Relaxed structures: Ti4NbN5

A uniaxial stress strained Ti4NbN5 along [11-20]. Positive strain is tensile. Indices refer to the conventional cell of the ordered crystal (R-3m). On the cubic axes of the simpler crystal in which Ti and Nb aren't told apart, [11-20] is of the type <110>. The atoms and the rest of the lattice relaxed, so that the only stress is the imposed one.

Ti4NbN5 (R-3m), -0.75% uniaxial strain along [11-20], relaxed in PBE:
{"group": "C2/m", "cell": {"a": 5.237, "b": 2.997, "c": 12.595, "beta": 97.86}, "sites": [["N", "2a", 0, 0, 0], ["N", "4i", 0.1015, 0.5, 0.8034], ["N", "4i", 0.2037, 0, 0.6092], ["Nb", "2d", 0, 0.5, 0.5], ["Ti", "4i", 0.0975, 0, 0.2947], ["Ti", "4i", 0.1992, 0.5, 0.0982]]}

Ti4NbN5 (R-3m), +0.75% uniaxial strain along [11-20], relaxed in PBE:
{"group": "C2/m", "cell": {"a": 5.221, "b": 3.042, "c": 12.542, "beta": 98.07}, "sites": [["N", "2a", 0, 0, 0], ["N", "4i", 0.1008, 0.5, 0.8033], ["N", "4i", 0.2023, 0, 0.6088], ["Nb", "2d", 0, 0.5, 0.5], ["Ti", "4i", 0.099, 0, 0.295], ["Ti", "4i", 0.1995, 0.5, 0.098]]}

Ti4NbN5 (R-3m), +1.5% uniaxial strain along [11-20], relaxed in PBE:
{"group": "C2/m", "cell": {"a": 5.213, "b": 3.064, "c": 12.517, "beta": 98.17}, "sites": [["N", "2a", 0, 0, 0], ["N", "4i", 0.1004, 0.5, 0.8032], ["N", "4i", 0.2017, 0, 0.6086], ["Nb", "2d", 0, 0.5, 0.5], ["Ti", "4i", 0.0997, 0, 0.2951], ["Ti", "4i", 0.1996, 0.5, 0.098]]}

Ti4NbN5 (R-3m), +1.5% uniaxial strain along [11-20], other dimensions held, relaxed in PBE:
{"group": "C2/m", "cell": {"a": 5.229, "b": 3.064, "c": 12.567, "beta": 97.97}, "sites": [["N", "2a", 0, 0, 0], ["N", "4i", 0.1005, 0.5, 0.8032], ["N", "4i", 0.2018, 0, 0.6086], ["Nb", "2d", 0, 0.5, 0.5], ["Ti", "4i", 0.0996, 0, 0.2952], ["Ti", "4i", 0.1996, 0.5, 0.098]]}
